Relaxed structures: Ru3CoNi2Al6

In Ru3CoNi2Al6, one Ru atom in 6 (next to 8 Al, 2 Co, 1 Ni and 3 Ru) was replaced by Pd, Ag or Au. All runs used one cell of 24 atoms, in which the atoms and the lattice relaxed.

Ru3CoNi2Al6 (Amm2), relaxed in r2SCAN:
{"group": "Amm2", "cell": {"a": 2.963, "b": 5.881, "c": 17.214}, "sites": [["Al", "4d", 0, 0.2449, 0.9163], ["Al", "4d", 0, 0.248, 0.7513], ["Al", "4d", 0, 0.2493, 0.5822], ["Co", "2b", 0.5, 0, 0.837], ["Ni", "2b", 0.5, 0, 0.4997], ["Ni", "2b", 0.5, 0, 0.9974], ["Ru", "2b", 0.5, 0, 0.1633], ["Ru", "2b", 0.5, 0, 0.3374], ["Ru", "2b", 0.5, 0, 0.6655]]}

Ru3CoNi2Al6 (Amm2), relaxed in PBEsol:
{"group": "Amm2", "cell": {"a": 2.959, "b": 5.868, "c": 17.195}, "sites": [["Al", "4d", 0, 0.2442, 0.9163], ["Al", "4d", 0, 0.2473, 0.7517], ["Al", "4d", 0, 0.2496, 0.5818], ["Co", "2b", 0.5, 0, 0.837], ["Ni", "2b", 0.5, 0, 0.4995], ["Ni", "2b", 0.5, 0, 0.9976], ["Ru", "2b", 0.5, 0, 0.1636], ["Ru", "2b", 0.5, 0, 0.3374], ["Ru", "2b", 0.5, 0, 0.6653]]}

Ru3CoNi2Al6 (Amm2), relaxed in r2SCAN+SOC:
{"group": "Amm2", "cell": {"a": 2.961, "b": 5.879, "c": 17.227}, "sites": [["Al", "4d", 0, 0.2452, 0.9163], ["Al", "4d", 0, 0.2479, 0.7514], ["Al", "4d", 0, 0.2495, 0.5821], ["Co", "2b", 0.5, 0, 0.837], ["Ni", "2b", 0.5, 0, 0.4998], ["Ni", "2b", 0.5, 0, 0.9974], ["Ru", "2b", 0.5, 0, 0.1633], ["Ru", "2b", 0.5, 0, 0.3374], ["Ru", "2b", 0.5, 0, 0.6655]]}

Ru3CoNi2Al6 (Amm2), relaxed in HSE06:
{"group": "Amm2", "cell": {"a": 2.961, "b": 5.883, "c": 17.133}, "sites": [["Al", "4d", 0, 0.246, 0.9155], ["Al", "4d", 0, 0.2488, 0.584], ["Al", "4d", 0, 0.2496, 0.7504], ["Co", "2b", 0.5, 0, 0.837], ["Ni", "2b", 0.5, 0, 0.5002], ["Ni", "2b", 0.5, 0, 0.997], ["Ru", "2b", 0.5, 0, 0.1627], ["Ru", "2b", 0.5, 0, 0.3374], ["Ru", "2b", 0.5, 0, 0.666]]}

Pd substituting for Ru (next to 8 Al, 2 Co, 1 Ni and 3 Ru) in Ru3CoNi2Al6 (Amm2), 1 in 6, relaxed in r2SCAN:
24
Lattice="0 5.9369 0 5.9101 0 0 -2.9551 2.9684 -8.5842" pbc="T T T"
Al -0.005 4.451 -7.17
Al 2.96 4.451 -7.17
Al -0.005 7.423 -7.17
Al 2.96 7.423 -7.17
Ru 1.478 2.968 -5.78
Ru 1.478 5.937 -5.783
Ru -1.478 2.968 -5.741
Ru -1.478 5.937 -5.733
Al 0.032 4.493 -4.307
Al 2.923 4.493 -4.307
Al 0.032 7.381 -4.307
Al 2.923 7.381 -4.307
Ru 1.478 2.968 -2.787
Pd 4.433 2.968 -2.8
Co 1.478 5.937 -2.802
Co 4.433 5.937 -2.792
Al 0.025 1.426 -1.405
Al 2.93 1.426 -1.405
Al 0.025 4.511 -1.405
Al 2.93 4.511 -1.405
Ni 4.433 5.937 -0.051
Ni 1.478 2.968 -0.005
Ni 4.433 2.968 -0.033
Ni 1.478 5.937 -0.004

Pd substituting for Ru (next to 8 Al, 2 Co, 1 Ni and 3 Ru) in Ru3CoNi2Al6 (Amm2), 1 in 6, relaxed in PBEsol:
24
Lattice="0 5.9258 0 5.8984 0 0 -2.9492 2.9629 -8.577" pbc="T T T"
Al -0.005 4.442 -7.17
Al 2.954 4.442 -7.17
Al -0.005 7.41 -7.17
Al 2.954 7.41 -7.17
Ru 1.475 2.963 -5.771
Ru 1.475 5.926 -5.781
Ru -1.475 2.963 -5.732
Ru -1.475 5.926 -5.731
Al 0.031 4.486 -4.297
Al 2.919 4.486 -4.297
Al 0.031 7.365 -4.297
Al 2.919 7.365 -4.297
Ru 1.475 2.963 -2.785
Pd 4.424 2.963 -2.799
Co 1.475 5.926 -2.801
Co 4.424 5.926 -2.79
Al 0.024 1.421 -1.405
Al 2.925 1.421 -1.405
Al 0.024 4.504 -1.405
Al 2.925 4.504 -1.405
Ni 1.475 0 -0.001
Ni 1.475 2.963 -0.009
Ni 4.424 2.963 -0.036
Ni 4.424 5.926 -0.048

Pd substituting for Ru (next to 8 Al, 2 Co, 1 Ni and 3 Ru) in Ru3CoNi2Al6 (Amm2), 1 in 6, relaxed in r2SCAN+SOC:
24
Lattice="0 5.9367 0 5.909 0 0 -2.9545 2.9684 -8.5856" pbc="T T T"
Al -0.006 4.451 -7.172
Al 2.96 4.451 -7.172
Al -0.006 7.423 -7.172
Al 2.96 7.423 -7.172
Ru 1.477 2.968 -5.781
Ru 1.477 5.937 -5.785
Ru -1.477 2.968 -5.741
Ru -1.477 5.937 -5.735
Al 0.032 4.493 -4.307
Al 2.922 4.493 -4.307
Al 0.032 7.38 -4.307
Al 2.922 7.38 -4.307
Ru 1.477 2.968 -2.787
Pd 4.432 2.968 -2.8
Co 1.477 5.937 -2.803
Co 4.432 5.937 -2.792
Al 0.025 1.425 -1.405
Al 2.929 1.425 -1.405
Al 0.025 4.512 -1.405
Al 2.929 4.512 -1.405
Ni 4.432 5.937 -0.051
Ni 1.477 2.968 -0.006
Ni 4.432 2.968 -0.034
Ni 1.477 5.937 -0.005

Pd substituting for Ru (next to 8 Al, 2 Co, 1 Ni and 3 Ru) in Ru3CoNi2Al6 (Amm2), 1 in 6, relaxed in HSE06:
24
Lattice="0 5.9288 0 5.9043 0 0 -2.9521 2.9644 -8.5583" pbc="T T T"
Ni -1.476 5.929 -8.557
Al -0.006 4.446 -7.124
Al 2.958 4.446 -7.124
Al -0.006 7.411 -7.124
Al 2.958 7.411 -7.124
Ru 1.476 2.964 -5.768
Ru 1.476 5.929 -5.76
Ru -1.476 2.964 -5.73
Ru -1.476 5.929 -5.712
Al 0.034 4.483 -4.31
Al 2.918 4.483 -4.31
Al 0.034 7.375 -4.31
Al 2.918 7.375 -4.31
Ru 1.476 2.964 -2.775
Pd 4.428 2.964 -2.791
Co 1.476 5.929 -2.791
Co 4.428 5.929 -2.778
Al 0.028 1.425 -1.411
Al 2.924 1.425 -1.411
Al 0.028 4.504 -1.411
Al 2.924 4.504 -1.411
Ni 4.428 5.929 -0.058
Ni 4.428 2.964 -0.031
Ni 1.476 5.929 -0.011

Ag substituting for Ru (next to 8 Al, 2 Co, 1 Ni and 3 Ru) in Ru3CoNi2Al6 (Amm2), 1 in 6, relaxed in r2SCAN:
24
Lattice="0 5.9591 0 5.9327 0 0 -2.9663 2.9796 -8.6033" pbc="T T T"
Ni -1.483 2.98 -8.58
Al -0.009 4.463 -7.184
Al 2.976 4.463 -7.184
Al -0.009 7.456 -7.184
Al 2.976 7.456 -7.184
Ru 1.483 2.98 -5.795
Ru 1.483 5.959 -5.827
Ru -1.483 2.98 -5.725
Ru -1.483 5.959 -5.746
Al 0.058 4.532 -4.343
Al 2.908 4.532 -4.343
Al 0.058 7.386 -4.343
Al 2.908 7.386 -4.343
Ru 1.483 2.98 -2.792
Ag 4.45 2.98 -2.823
Co 1.483 5.959 -2.817
Co 4.449 5.959 -2.795
Al 0.051 1.41 -1.382
Al 2.915 1.41 -1.382
Al 0.051 4.549 -1.382
Al 2.915 4.549 -1.382
Ni 4.45 5.959 -0.055
Ni 1.483 2.98 -0.003
Ni 4.45 2.98 -0.044

Ag substituting for Ru (next to 8 Al, 2 Co, 1 Ni and 3 Ru) in Ru3CoNi2Al6 (Amm2), 1 in 6, relaxed in PBEsol:
24
Lattice="0 5.9437 0 5.9267 0 0 -2.9633 2.9719 -8.5918" pbc="T T T"
Ni -1.482 2.972 -8.564
Al -0.009 4.45 -7.18
Al 2.972 4.45 -7.18
Al -0.009 7.437 -7.18
Al 2.972 7.437 -7.18
Ru 1.482 2.972 -5.782
Ru 1.482 5.944 -5.823
Ru -1.482 2.972 -5.712
Ru -1.482 5.944 -5.741
Al 0.057 4.522 -4.329
Al 2.907 4.522 -4.329
Al 0.057 7.365 -4.329
Al 2.907 7.365 -4.329
Ru 1.482 2.972 -2.789
Ag 4.445 2.972 -2.819
Co 1.482 5.944 -2.814
Co 4.445 5.944 -2.792
Al 0.049 1.405 -1.384
Al 2.914 1.405 -1.384
Al 0.049 4.539 -1.384
Al 2.914 4.539 -1.384
Ni 4.445 5.944 -0.052
Ni 1.482 2.972 -0.006
Ni 4.445 2.972 -0.048

Ag substituting for Ru (next to 8 Al, 2 Co, 1 Ni and 3 Ru) in Ru3CoNi2Al6 (Amm2), 1 in 6, relaxed in r2SCAN+SOC:
24
Lattice="0 5.9614 0 5.9329 0 0 -2.9665 2.9807 -8.5995" pbc="T T T"
Ni -1.483 2.981 -8.577
Al -0.009 4.465 -7.181
Al 2.975 4.465 -7.181
Al -0.009 7.458 -7.181
Al 2.975 7.458 -7.181
Ru 1.483 2.981 -5.793
Ru 1.483 5.961 -5.822
Ru -1.483 2.981 -5.724
Ru -1.483 5.961 -5.744
Al 0.058 4.534 -4.341
Al 2.909 4.534 -4.341
Al 0.058 7.389 -4.341
Al 2.909 7.389 -4.341
Ru 1.483 2.981 -2.79
Ag 4.45 2.981 -2.822
Co 1.483 5.961 -2.814
Co 4.45 5.961 -2.793
Al 0.05 1.411 -1.382
Al 2.916 1.411 -1.382
Al 0.05 4.551 -1.382
Al 2.916 4.551 -1.382
Ni 4.45 5.961 -0.055
Ni 1.483 2.981 -0.003
Ni 4.45 2.981 -0.045

Ag substituting for Ru (next to 8 Al, 2 Co, 1 Ni and 3 Ru) in Ru3CoNi2Al6 (Amm2), 1 in 6, relaxed in HSE06:
24
Lattice="0 5.9574 0 5.9185 0 0 -2.9593 2.9787 -8.5838" pbc="T T T"
Ni -1.48 2.979 -8.566
Ni -1.48 5.957 -8.58
Al -0.006 4.463 -7.15
Al 2.966 4.463 -7.15
Al -0.006 7.452 -7.15
Al 2.966 7.452 -7.15
Ru 1.48 2.979 -5.785
Ru 1.48 5.957 -5.805
Ru -1.48 2.979 -5.719
Ru -1.48 5.957 -5.729
Al 0.06 4.527 -4.348
Al 2.899 4.527 -4.348
Al 0.06 7.387 -4.348
Al 2.899 7.387 -4.348
Ru 1.48 2.979 -2.779
Ag 4.439 2.979 -2.821
Co 1.48 5.957 -2.807
Co 4.439 5.957 -2.784
Al 0.055 1.41 -1.381
Al 2.904 1.41 -1.381
Al 0.055 4.547 -1.381
Al 2.904 4.547 -1.381
Ni 4.439 5.957 -0.065
Ni 4.439 2.979 -0.047

Au substituting for Ru (next to 8 Al, 2 Co, 1 Ni and 3 Ru) in Ru3CoNi2Al6 (Amm2), 1 in 6, relaxed in r2SCAN:
24
Lattice="0 5.9693 0 5.9209 0 0 -2.9605 2.9846 -8.6019" pbc="T T T"
Ni -1.48 2.985 -8.575
Al -0.009 4.47 -7.185
Al 2.97 4.47 -7.185
Al -0.009 7.468 -7.185
Al 2.97 7.468 -7.185
Ru 1.48 2.985 -5.792
Ru 1.48 5.969 -5.828
Ru -1.48 2.985 -5.73
Ru -1.48 5.969 -5.746
Al 0.055 4.539 -4.344
Al 2.905 4.539 -4.344
Al 0.055 7.399 -4.344
Al 2.905 7.399 -4.344
Ru 1.48 2.985 -2.791
Au 4.441 2.985 -2.812
Co 1.48 5.969 -2.817
Co 4.441 5.969 -2.795
Al 0.051 1.409 -1.38
Al 2.91 1.409 -1.38
Al 0.051 4.56 -1.38
Al 2.91 4.56 -1.38
Ni 4.441 5.969 -0.052
Ni 1.48 2.985 -0.004
Ni 4.441 2.985 -0.045

Au substituting for Ru (next to 8 Al, 2 Co, 1 Ni and 3 Ru) in Ru3CoNi2Al6 (Amm2), 1 in 6, relaxed in PBEsol:
24
Lattice="0 5.9567 0 5.9146 0 0 -2.9573 2.9784 -8.5903" pbc="T T T"
Ni -1.479 2.978 -8.558
Al -0.009 4.46 -7.18
Al 2.966 4.46 -7.18
Al -0.009 7.454 -7.18
Al 2.966 7.454 -7.18
Ru 1.479 2.978 -5.781
Ru 1.479 5.957 -5.825
Ru -1.479 2.978 -5.716
Ru -1.479 5.957 -5.741
Al 0.055 4.533 -4.331
Al 2.903 4.533 -4.331
Al 0.055 7.381 -4.331
Al 2.903 7.381 -4.331
Ru 1.479 2.978 -2.788
Au 4.436 2.978 -2.809
Co 1.479 5.957 -2.814
Co 4.436 5.957 -2.792
Al 0.05 1.404 -1.381
Al 2.907 1.404 -1.381
Al 0.05 4.553 -1.381
Al 2.907 4.553 -1.381
Ni 1.479 2.978 -0.007
Ni 4.436 2.978 -0.049
Ni 4.436 5.957 -0.05

Au substituting for Ru (next to 8 Al, 2 Co, 1 Ni and 3 Ru) in Ru3CoNi2Al6 (Amm2), 1 in 6, relaxed in r2SCAN+SOC:
24
Lattice="0 5.9697 0 5.9202 0 0 -2.9601 2.9849 -8.5968" pbc="T T T"
Ni -1.48 2.985 -8.571
Al -0.009 4.471 -7.181
Al 2.969 4.471 -7.181
Al -0.009 7.469 -7.181
Al 2.969 7.469 -7.181
Ru 1.48 2.985 -5.79
Ru 1.48 5.97 -5.822
Ru -1.48 2.985 -5.727
Ru -1.48 5.97 -5.743
Al 0.054 4.539 -4.34
Al 2.906 4.539 -4.34
Al 0.054 7.4 -4.34
Al 2.906 7.4 -4.34
Ru 1.48 2.985 -2.789
Au 4.44 2.985 -2.809
Co 1.48 5.97 -2.814
Co 4.44 5.97 -2.793
Al 0.049 1.41 -1.381
Al 2.911 1.41 -1.381
Al 0.049 4.56 -1.381
Al 2.911 4.56 -1.381
Ni 4.44 5.97 -0.052
Ni 1.48 2.985 -0.004
Ni 4.44 2.985 -0.047

Au substituting for Ru (next to 8 Al, 2 Co, 1 Ni and 3 Ru) in Ru3CoNi2Al6 (Amm2), 1 in 6, relaxed in HSE06:
24
Lattice="0 5.9667 0 5.9052 0 0 -2.9526 2.9834 -8.5805" pbc="T T T"
Ni -1.476 2.983 -8.56
Ni -1.476 5.967 -8.578
Al -0.007 4.469 -7.149
Al 2.96 4.469 -7.149
Al -0.007 7.465 -7.149
Al 2.96 7.465 -7.149
Ru 1.476 2.983 -5.78
Ru 1.476 5.967 -5.805
Ru -1.476 2.983 -5.72
Ru -1.476 5.967 -5.73
Al 0.056 4.535 -4.347
Al 2.896 4.535 -4.347
Al 0.056 7.399 -4.347
Al 2.896 7.399 -4.347
Ru 1.476 2.983 -2.778
Au 4.429 2.983 -2.809
Co 1.476 5.967 -2.806
Co 4.429 5.967 -2.784
Al 0.053 1.409 -1.38
Al 2.9 1.409 -1.38
Al 0.053 4.558 -1.38
Al 2.9 4.558 -1.38
Ni 4.429 2.983 -0.05
Ni 4.429 5.967 -0.059
